Relaxed structures: BN

Hydrostatic pressure was applied to BN. The atoms and the lattice relaxed at each pressure.

BN (P63/mmc), at 6 GPa, relaxed in rev-vdW-DF2 (VASP):
{"group": "P6_3/mmc", "cell": {"a": 2.497, "c": 5.942}, "sites": [["B", "2b", 0, 0, 0.25], ["N", "2d", "1/3", "2/3", 0.75]]}
